Relaxed structures: Li2PbSnS2Se2

Biaxial strain was applied to Li2PbSnS2Se2 in the (001) plane. Positive strain is tensile. Indices refer to the conventional cell of the ordered crystal (P2). On the tetragonal axes of the simpler crystal in which S and Se aren't told apart, (001) is of the type {001}. The atoms and the rest of the lattice relaxed, so that the only stress is the imposed one.

Li2PbSnS2Se2 (P2), unstable to distortion according to a learned potential, relaxed in HSE06 (VASP):
{"group": "P2", "cell": {"a": 6.81, "b": 6.866, "c": 8.221, "beta": 90.19}, "sites": [["Li", "2e", 0.0112, 0.0153, 0.7483], ["Li", "2e", 0.4885, 0.4815, 0.2495], ["Pb", "1a", 0, 0.5313, 0], ["Pb", "1d", 0.5, 0.0316, 0.5], ["S", "2e", 0.2097, 0.2803, 0.3415], ["S", "2e", 0.3089, 0.1985, 0.8213], ["Se", "2e", 0.2107, 0.6965, 0.6803], ["Se", "2e", 0.2773, 0.7886, 0.1697], ["Sn", "1b", 0, 0.4866, 0.5], ["Sn", "1c", 0.5, 0.9994, 0]]}

Li2PbSnS2Se2 (P2), unstable to distortion according to a learned potential, relaxed in r2SCAN (VASP):
{"group": "P2", "cell": {"a": 6.823, "b": 6.868, "c": 8.218, "beta": 90.05}, "sites": [["Li", "2e", 0.013, 0.015, 0.7482], ["Li", "2e", 0.489, 0.4814, 0.2494], ["Pb", "1a", 0, 0.5272, 0], ["Pb", "1d", 0.5, 0.0296, 0.5], ["S", "2e", 0.2089, 0.2796, 0.3402], ["S", "2e", 0.3067, 0.2011, 0.8238], ["Se", "2e", 0.2132, 0.6984, 0.678], ["Se", "2e", 0.2769, 0.7876, 0.1701], ["Sn", "1b", 0, 0.4873, 0.5], ["Sn", "1c", 0.5, 0.9996, 0]]}

Li2PbSnS2Se2 (P2), -1.5% biaxial strain in the (001) plane, relaxed in HSE06 (VASP):
{"group": "P2", "cell": {"a": 6.71, "b": 6.768, "c": 8.373, "beta": 90.01}, "sites": [["Li", "2e", 0.0087, 0.9833, 0.2502], ["Li", "2e", 0.4912, 0.5204, 0.7501], ["Pb", "1a", 0, 0.4973, 0], ["Pb", "1d", 0.5, 0.0049, 0.5], ["S", "2e", 0.2078, 0.7169, 0.6605], ["S", "2e", 0.2927, 0.7873, 0.161], ["Se", "2e", 0.2173, 0.2937, 0.3277], ["Se", "2e", 0.2824, 0.2103, 0.828], ["Sn", "1b", 0, 0.5097, 0.5], ["Sn", "1c", 0.5, 0.9942, 0]]}

Li2PbSnS2Se2 (P2), -1.5% biaxial strain in the (001) plane, relaxed in PBEsol (GPAW):
{"group": "P2", "cell": {"a": 6.707, "b": 6.737, "c": 8.089, "beta": 90.0}, "sites": [["Li", "2e", 0.0129, 0.9852, 0.2507], ["Li", "2e", 0.4871, 0.5186, 0.7507], ["Pb", "1a", 0, 0.5051, 0], ["Pb", "1d", 0.5, 0.9983, 0.5], ["S", "2e", 0.2063, 0.719, 0.6672], ["S", "2e", 0.2938, 0.7848, 0.1672], ["Se", "2e", 0.2221, 0.292, 0.3231], ["Se", "2e", 0.2779, 0.2118, 0.8231], ["Sn", "1b", 0, 0.5074, 0.5], ["Sn", "1c", 0.5, 0.9964, 0]]}

Li2PbSnS2Se2 (P2), -1.5% biaxial strain in the (001) plane, relaxed in r2SCAN (VASP):
{"group": "P2", "cell": {"a": 6.72, "b": 6.764, "c": 8.4, "beta": 90.01}, "sites": [["Li", "2e", 0.0087, 0.0171, 0.7482], ["Li", "2e", 0.4907, 0.4804, 0.2498], ["Pb", "1a", 0, 0.4998, 0], ["Pb", "1d", 0.5, 0.9962, 0.5], ["S", "2e", 0.2085, 0.2823, 0.34], ["S", "2e", 0.2923, 0.2135, 0.8391], ["Se", "2e", 0.2187, 0.7076, 0.6712], ["Se", "2e", 0.2805, 0.7884, 0.1709], ["Sn", "1b", 0, 0.4908, 0.5], ["Sn", "1c", 0.5, 0.0049, 0]]}

Li2PbSnS2Se2 (P2), -0.75% biaxial strain in the (001) plane, relaxed in HSE06 (VASP):
{"group": "P2", "cell": {"a": 6.761, "b": 6.82, "c": 8.284, "beta": 90.03}, "sites": [["Li", "2e", 0.0102, 0.0165, 0.7484], ["Li", "2e", 0.4894, 0.4811, 0.25], ["Pb", "1a", 0, 0.5264, 0], ["Pb", "1d", 0.5, 0.0256, 0.5], ["S", "2e", 0.2106, 0.2798, 0.3426], ["S", "2e", 0.3056, 0.2012, 0.825], ["Se", "2e", 0.2121, 0.6989, 0.6784], ["Se", "2e", 0.2774, 0.7875, 0.1693], ["Sn", "1b", 0, 0.4878, 0.5], ["Sn", "1c", 0.5, 0.0006, 0]]}

Li2PbSnS2Se2 (P2), -0.75% biaxial strain in the (001) plane, relaxed in PBEsol (GPAW):
{"group": "P2", "cell": {"a": 6.758, "b": 6.788, "c": 8.008, "beta": 90.13}, "sites": [["Li", "2e", 0.0134, 0.9852, 0.2514], ["Li", "2e", 0.4862, 0.5177, 0.751], ["Pb", "1a", 0, 0.4891, 0], ["Pb", "1d", 0.5, 0.9811, 0.5], ["S", "2e", 0.208, 0.7212, 0.6662], ["S", "2e", 0.3007, 0.7913, 0.1747], ["Se", "2e", 0.2187, 0.2966, 0.32], ["Se", "2e", 0.2758, 0.2131, 0.8234], ["Sn", "1b", 0, 0.51, 0.5], ["Sn", "1c", 0.5, 0.9994, 0]]}

Li2PbSnS2Se2 (P2), -0.75% biaxial strain in the (001) plane, relaxed in r2SCAN (VASP):
{"group": "P2", "cell": {"a": 6.771, "b": 6.816, "c": 8.299, "beta": 90.15}, "sites": [["Li", "2e", 0.0099, 0.9827, 0.2508], ["Li", "2e", 0.4894, 0.5193, 0.7497], ["Pb", "1a", 0, 0.48, 0], ["Pb", "1d", 0.5, 0.9802, 0.5], ["S", "2e", 0.2102, 0.7206, 0.6585], ["S", "2e", 0.3019, 0.7953, 0.171], ["Se", "2e", 0.2148, 0.2984, 0.3242], ["Se", "2e", 0.2776, 0.2135, 0.8301], ["Sn", "1b", 0, 0.5111, 0.5], ["Sn", "1c", 0.5, 0.9989, 0]]}

Li2PbSnS2Se2 (P2), +0.75% biaxial strain in the (001) plane, relaxed in HSE06 (VASP):
{"group": "P2", "cell": {"a": 6.863, "b": 6.923, "c": 8.165, "beta": 90.48}, "sites": [["Li", "2e", 0.0122, 0.015, 0.7471], ["Li", "2e", 0.4883, 0.4817, 0.2493], ["Pb", "1a", 0, 0.5359, 0], ["Pb", "1d", 0.5, 0.0362, 0.5], ["S", "2e", 0.209, 0.2809, 0.3412], ["S", "2e", 0.3119, 0.196, 0.8183], ["Se", "2e", 0.2089, 0.6944, 0.682], ["Se", "2e", 0.2774, 0.7896, 0.1701], ["Sn", "1b", 0, 0.4852, 0.5], ["Sn", "1c", 0.5, 0.9979, 0]]}

Li2PbSnS2Se2 (P2), +0.75% biaxial strain in the (001) plane, relaxed in PBEsol (GPAW):
{"group": "P2", "cell": {"a": 6.86, "b": 6.891, "c": 7.885, "beta": 90.21}, "sites": [["Li", "2e", 0.0139, 0.015, 0.7481], ["Li", "2e", 0.4858, 0.4823, 0.2487], ["Pb", "1a", 0, 0.5229, 0], ["Pb", "1d", 0.5, 0.0289, 0.5], ["S", "2e", 0.2071, 0.2797, 0.3324], ["S", "2e", 0.307, 0.2027, 0.8185], ["Se", "2e", 0.2147, 0.6989, 0.6837], ["Se", "2e", 0.2763, 0.7884, 0.1784], ["Sn", "1b", 0, 0.4869, 0.5], ["Sn", "1c", 0.5, 0.9975, 0]]}

Li2PbSnS2Se2 (P2), +0.75% biaxial strain in the (001) plane, relaxed in r2SCAN (VASP):
{"group": "P2", "cell": {"a": 6.873, "b": 6.919, "c": 8.159, "beta": 90.24}, "sites": [["Li", "2e", 0.013, 0.0149, 0.7461], ["Li", "2e", 0.4851, 0.4819, 0.248], ["Pb", "1a", 0, 0.5318, 0], ["Pb", "1d", 0.5, 0.0346, 0.5], ["S", "2e", 0.208, 0.2798, 0.3397], ["S", "2e", 0.3101, 0.1987, 0.8204], ["Se", "2e", 0.2119, 0.6956, 0.68], ["Se", "2e", 0.2765, 0.7888, 0.1705], ["Sn", "1b", 0, 0.4862, 0.5], ["Sn", "1c", 0.5, 0.9984, 0]]}

Li2PbSnS2Se2 (P2), +1.5% biaxial strain in the (001) plane, relaxed in HSE06 (VASP):
{"group": "P2", "cell": {"a": 6.914, "b": 6.974, "c": 8.127, "beta": 90.7}, "sites": [["Li", "2e", 0.0129, 0.0158, 0.7476], ["Li", "2e", 0.487, 0.4805, 0.2501], ["Pb", "1a", 0, 0.5403, 0], ["Pb", "1d", 0.5, 0.0391, 0.5], ["S", "2e", 0.2081, 0.2814, 0.3412], ["S", "2e", 0.3146, 0.1939, 0.8162], ["Se", "2e", 0.2076, 0.6924, 0.6834], ["Se", "2e", 0.2776, 0.7909, 0.1705], ["Sn", "1b", 0, 0.4843, 0.5], ["Sn", "1c", 0.5, 0.9966, 0]]}

Li2PbSnS2Se2 (P2), +1.5% biaxial strain in the (001) plane, relaxed in PBEsol (GPAW):
{"group": "P2", "cell": {"a": 6.912, "b": 6.942, "c": 7.841, "beta": 90.48}, "sites": [["Li", "2e", 0.0143, 0.0151, 0.7476], ["Li", "2e", 0.4855, 0.4821, 0.2486], ["Pb", "1a", 0, 0.5274, 0], ["Pb", "1d", 0.5, 0.0319, 0.5], ["S", "2e", 0.2064, 0.2804, 0.3318], ["S", "2e", 0.3095, 0.2005, 0.816], ["Se", "2e", 0.2131, 0.6972, 0.6851], ["Se", "2e", 0.2769, 0.7894, 0.1791], ["Sn", "1b", 0, 0.4854, 0.5], ["Sn", "1c", 0.5, 0.9962, 0]]}

Li2PbSnS2Se2 (P2), +1.5% biaxial strain in the (001) plane, relaxed in r2SCAN (VASP):
{"group": "P2", "cell": {"a": 6.924, "b": 6.97, "c": 8.11, "beta": 90.43}, "sites": [["Li", "2e", 0.0138, 0.0155, 0.7462], ["Li", "2e", 0.4863, 0.4809, 0.2514], ["Pb", "1a", 0, 0.5366, 0], ["Pb", "1d", 0.5, 0.0368, 0.5], ["S", "2e", 0.2075, 0.2804, 0.3395], ["S", "2e", 0.3123, 0.1965, 0.818], ["Se", "2e", 0.2103, 0.6941, 0.6813], ["Se", "2e", 0.2772, 0.7898, 0.1715], ["Sn", "1b", 0, 0.4851, 0.5], ["Sn", "1c", 0.5, 0.9972, 0]]}

Li2PbSnS2Se2 (P2), +1.5% biaxial strain in the (001) plane, other dimensions held, relaxed in HSE06 (VASP):
{"group": "P2", "cell": {"a": 6.914, "b": 6.974, "c": 8.219, "beta": 90.24}, "sites": [["Li", "2e", 0.0123, 0.0162, 0.7468], ["Li", "2e", 0.4878, 0.4808, 0.2493], ["Pb", "1a", 0, 0.5427, 0], ["Pb", "1d", 0.5, 0.0413, 0.5], ["S", "2e", 0.2095, 0.2809, 0.3435], ["S", "2e", 0.3152, 0.1927, 0.8173], ["Se", "2e", 0.2065, 0.6917, 0.6823], ["Se", "2e", 0.2769, 0.7901, 0.1686], ["Sn", "1b", 0, 0.4848, 0.5], ["Sn", "1c", 0.5, 0.9969, 0]]}

Li2PbSnS2Se2 (P2), +1.5% biaxial strain in the (001) plane, other dimensions held, relaxed in PBEsol (GPAW):
{"group": "P2", "cell": {"a": 6.912, "b": 6.942, "c": 7.939, "beta": 90.02}, "sites": [["Li", "2e", 0.014, 0.0159, 0.747], ["Li", "2e", 0.486, 0.4821, 0.2485], ["Pb", "1a", 0, 0.5317, 0], ["Pb", "1d", 0.5, 0.0348, 0.5], ["S", "2e", 0.2081, 0.2794, 0.3349], ["S", "2e", 0.3105, 0.1988, 0.817], ["Se", "2e", 0.2119, 0.6962, 0.6839], ["Se", "2e", 0.2761, 0.7885, 0.1771], ["Sn", "1b", 0, 0.4856, 0.5], ["Sn", "1c", 0.5, 0.9962, 0]]}

Li2PbSnS2Se2 (P2), +1.5% biaxial strain in the (001) plane, other dimensions held, relaxed in r2SCAN (VASP):
{"group": "P2", "cell": {"a": 6.924, "b": 6.97, "c": 8.218, "beta": 90.02}, "sites": [["Li", "2e", 0.0138, 0.0146, 0.7471], ["Li", "2e", 0.4868, 0.4818, 0.2488], ["Pb", "1a", 0, 0.5387, 0], ["Pb", "1d", 0.5, 0.0403, 0.5], ["S", "2e", 0.2086, 0.2799, 0.3415], ["S", "2e", 0.313, 0.1955, 0.8193], ["Se", "2e", 0.2093, 0.6931, 0.6803], ["Se", "2e", 0.2767, 0.7891, 0.1691], ["Sn", "1b", 0, 0.4854, 0.5], ["Sn", "1c", 0.5, 0.9978, 0]]}
